Relaxed structures: MoSiC2

The Si and Mo atoms of MoSiC2 were arranged in different patterns on the sites that they share. All patterns used one cell of 16 atoms with 8 of these sites, and the atoms and the lattice relaxed.

MoSiC2 (P3m1), P3m1 order with 25% unlike pairs, relaxed in PBE (GPAW):
{"group": "P3m1", "cell": {"a": 3.12, "c": 11.026}, "sites": [["C", "1a", 0, 0, 0.2437], ["C", "1b", "1/3", "2/3", 0.5178], ["C", "1b", "1/3", "2/3", 0.974], ["C", "1c", "2/3", "1/3", 0.7476], ["Mo", "1a", 0, 0, 0.0665], ["Mo", "1b", "1/3", "2/3", 0.3252], ["Si", "1b", "1/3", "2/3", 0.8016], ["Si", "1c", "2/3", "1/3", 0.5715]]}

MoSiC2 (P63mc), P3m1 order with 50% unlike pairs, relaxed in PBE (GPAW):
{"group": "P6_3mc", "cell": {"a": 3.113, "c": 11.192}, "sites": [["C", "2a", 0, 0, 0.4909], ["C", "2b", "1/3", "2/3", 0.2652], ["Mo", "2a", 0, 0, 0.1801], ["Si", "2b", "1/3", "2/3", 0.4399]]}

MoSiC2 (P3m1), P3m1 order with 38% unlike pairs, relaxed in PBE (GPAW):
{"group": "P3m1", "cell": {"a": 3.118, "c": 22.243}, "sites": [["C", "1a", 0, 0, 0.3816], ["C", "1a", 0, 0, 0.8826], ["C", "1b", "1/3", "2/3", 0.1097], ["C", "1b", "1/3", "2/3", 0.6329], ["C", "1c", "2/3", "1/3", 0.2423], ["C", "1c", "2/3", "1/3", 0.4951], ["C", "1c", "2/3", "1/3", 0.7464], ["C", "1c", "2/3", "1/3", 0.9966], ["Mo", "1a", 0, 0, 0.2848], ["Mo", "1a", 0, 0, 0.7877], ["Mo", "1b", "1/3", "2/3", 0.5368], ["Mo", "1c", "2/3", "1/3", 0.153], ["Si", "1b", "1/3", "2/3", 0.0242], ["Si", "1c", "2/3", "1/3", 0.4062], ["Si", "1c", "2/3", "1/3", 0.6583], ["Si", "1c", "2/3", "1/3", 0.9097]]}

MoSiC2 (P3m1), P3m1 order with 12% unlike pairs, unstable to distortion according to a learned potential, relaxed in PBE (GPAW):
{"group": "P3m1", "cell": {"a": 3.129, "c": 21.97}, "sites": [["C", "1a", 0, 0, 0.3739], ["C", "1a", 0, 0, 0.8721], ["C", "1b", "1/3", "2/3", 0.1432], ["C", "1b", "1/3", "2/3", 0.6036], ["C", "1c", "2/3", "1/3", 0.0056], ["C", "1c", "2/3", "1/3", 0.2584], ["C", "1c", "2/3", "1/3", 0.489], ["C", "1c", "2/3", "1/3", 0.7371], ["Mo", "1a", 0, 0, 0.7814], ["Mo", "1b", "1/3", "2/3", 0.0471], ["Mo", "1c", "2/3", "1/3", 0.6474], ["Mo", "1c", "2/3", "1/3", 0.913], ["Si", "1a", 0, 0, 0.2865], ["Si", "1b", "1/3", "2/3", 0.5171], ["Si", "1c", "2/3", "1/3", 0.1708], ["Si", "1c", "2/3", "1/3", 0.4016]]}
